Relaxed structures: Y2O2Se

In Y2O2Se, every Y atom was replaced by Sc or Lu. Each began in the structure of Y2O2Se, and the atoms and the lattice relaxed within its symmetry.

Y2O2Se (P-3m1), relaxed in AM05 (VASP):
{"group": "P-3m1", "cell": {"a": 3.802, "c": 6.757}, "sites": [["O", "2d", "1/3", "2/3", 0.626], ["Se", "1a", 0, 0, 0], ["Y", "2d", "1/3", "2/3", 0.2909]]}

Y2O2Se (P-3m1), relaxed in vdW-DF3-opt2 (Quantum ESPRESSO):
{"group": "P-3m1", "cell": {"a": 3.82, "c": 6.789}, "sites": [["O", "2d", "1/3", "2/3", 0.6262], ["Se", "1a", 0, 0, 0], ["Y", "2d", "1/3", "2/3", 0.2905]]}

Y2O2Se (P-3m1), relaxed in r2SCAN+rVV10 (our DFT code):
{"group": "P-3m1", "cell": {"a": 3.82, "c": 6.784}, "sites": [["O", "2d", "1/3", "2/3", 0.6256], ["Se", "1a", 0, 0, 0], ["Y", "2d", "1/3", "2/3", 0.2909]]}

Sc2O2Se (P-3m1), relaxed in r2SCAN (our DFT code):
{"group": "P-3m1", "cell": {"a": 3.58, "c": 6.451}, "sites": [["O", "2d", "1/3", "2/3", 0.6256], ["Sc", "2d", "1/3", "2/3", 0.296], ["Se", "1a", 0, 0, 0]]}

Sc2O2Se (P-3m1), relaxed in AM05 (VASP):
{"group": "P-3m1", "cell": {"a": 3.559, "c": 6.429}, "sites": [["O", "2d", "1/3", "2/3", 0.6265], ["Sc", "2d", "1/3", "2/3", 0.2955], ["Se", "1a", 0, 0, 0]]}

Sc2O2Se (P-3m1), relaxed in vdW-DF3-opt2 (Quantum ESPRESSO):
{"group": "P-3m1", "cell": {"a": 3.569, "c": 6.449}, "sites": [["O", "2d", "1/3", "2/3", 0.6266], ["Sc", "2d", "1/3", "2/3", 0.2954], ["Se", "1a", 0, 0, 0]]}

Sc2O2Se (P-3m1), relaxed in r2SCAN+rVV10 (our DFT code):
{"group": "P-3m1", "cell": {"a": 3.569, "c": 6.435}, "sites": [["O", "2d", "1/3", "2/3", 0.6258], ["Sc", "2d", "1/3", "2/3", 0.2956], ["Se", "1a", 0, 0, 0]]}

Lu2O2Se (P-3m1), relaxed in r2SCAN (our DFT code):
{"group": "P-3m1", "cell": {"a": 3.742, "c": 6.68}, "sites": [["Lu", "2d", "1/3", "2/3", 0.2915], ["O", "2d", "1/3", "2/3", 0.6257], ["Se", "1a", 0, 0, 0]]}

Lu2O2Se (P-3m1), relaxed in AM05 (VASP):
{"group": "P-3m1", "cell": {"a": 3.727, "c": 6.656}, "sites": [["Lu", "2d", "1/3", "2/3", 0.2907], ["O", "2d", "1/3", "2/3", 0.6264], ["Se", "1a", 0, 0, 0]]}

Lu2O2Se (P-3m1), relaxed in r2SCAN+rVV10 (our DFT code):
{"group": "P-3m1", "cell": {"a": 3.728, "c": 6.658}, "sites": [["Lu", "2d", "1/3", "2/3", 0.2911], ["O", "2d", "1/3", "2/3", 0.6259], ["Se", "1a", 0, 0, 0]]}

Lu2O2Se (P-3m1), held on the lattice of Y2O2Se, relaxed in r2SCAN (our DFT code):
{"group": "P-3m1", "cell": {"a": 3.832, "c": 6.804}, "sites": [["Lu", "2d", "1/3", "2/3", 0.2946], ["O", "2d", "1/3", "2/3", 0.6239], ["Se", "1a", 0, 0, 0]]}

Lu2O2Se (P-3m1), held on the lattice of Y2O2Se, relaxed in PBEsol (our DFT code):
{"group": "P-3m1", "cell": {"a": 3.798, "c": 6.748}, "sites": [["Lu", "2d", "1/3", "2/3", 0.2937], ["O", "2d", "1/3", "2/3", 0.6249], ["Se", "1a", 0, 0, 0]]}

Lu2O2Se (P-3m1), held on the lattice of Y2O2Se, relaxed in AM05 (VASP):
{"group": "P-3m1", "cell": {"a": 3.802, "c": 6.757}, "sites": [["Lu", "2d", "1/3", "2/3", 0.2933], ["O", "2d", "1/3", "2/3", 0.6251], ["Se", "1a", 0, 0, 0]]}

Lu2O2Se (P-3m1), held on the lattice of Y2O2Se, relaxed in r2SCAN+rVV10 (our DFT code):
{"group": "P-3m1", "cell": {"a": 3.82, "c": 6.784}, "sites": [["Lu", "2d", "1/3", "2/3", 0.2942], ["O", "2d", "1/3", "2/3", 0.6242], ["Se", "1a", 0, 0, 0]]}
